Zr8Zn3CdO2 (P1)

Zr8Zn3CdO2 was built from Zr4Zn2O (C2/m) by replacing 25% of the Zn by Cd in an ordered pattern.

Method
Our DFT code relaxed the cell in r2SCAN, with our DFT code's soft PAW datasets, plane waves to 500 eV, Gaussian smearing of 0.1 eV. A copy was also relaxed with the hybrid HSE06 (our DFT code) and PBEsol (our DFT code).

Computing times, on virtual CPUs of a shared AMD EPYC server
Method | k-points | One run
r2SCAN (our DFT code) | 6×5×5 | 2.9 min on 2 CPUs
r2SCAN (VASP) | 6×5×5 | not given
PBEsol (our DFT code) | 6×5×5 | 3 min on 1 CPU
r2SCAN+D3(BJ)-ATM (our DFT code) | 6×5×5 | 2.2 min on 2 CPUs
HSE06 (our DFT code) | 6×5×5 | 2.4 min on 8 CPUs
HSE12s (our DFT code) | 6×5×5 | 2.1 min on 8 CPUs
One run is the wall time to compute the 14-atom cell from scratch, at fixed geometry with those k-points, plus any analysis of its bands, orbitals and charges, which differs between methods.

HSE06 tends to make a metal's bands too wide and its moments too large, so a GGA is often nearer to measurement. The density of states is a broadened average over interpolated bands, and can be 20% or more from the value at the Fermi level itself.

Structure
The crystal is triclinic (P1). Its primitive cell in fractional coordinates:
a, b, c = 5.906, 6.756, 6.896 Å; α, β, γ = 104.23°, 85.66°, 73.36°
O 0.0016 0.9989 0.9998
O 0.0046 0.4993 0.9995
Cd 0.5803 0.0233 0.6639
Zn 0.5808 0.5197 0.6669
Zn 0.4149 0.9717 0.3291
Zn 0.4193 0.4853 0.336
Zr 0.1487 0.869 0.652
Zr 0.144 0.3818 0.6457
Zr 0.8463 0.1332 0.3434
Zr 0.8518 0.6153 0.347
Zr 0.2537 0.6978 0.0462
Zr 0.2483 0.2023 0.0588
Zr 0.7536 0.3052 0.955
Zr 0.752 0.797 0.9567

Stability
Its r2SCAN energy of mixing from Zr4Zn2O and Zr4Cd2O in the C2/m structure is +14 meV/atom.

Properties
Formation energy (eV/atom): r2SCAN gives −0.977, HSE06 gives −0.921, PBEsol gives −0.939
Volume per atom (Å³): r2SCAN gives 18.03, HSE06 gives 18.07, PBEsol gives 17.53
Density of states within 0.4 eV of E_F (states/eV per atom): r2SCAN gives 0.72, HSE06 gives 0.53, PBEsol gives 0.80

It has no band gap in r2SCAN, and the states at the Fermi level are mainly Zr d. It has none in HSE06 or HSE12s either. The machine-learned potential SevenNet-0 has no result, as it relaxes the crystal to another structure.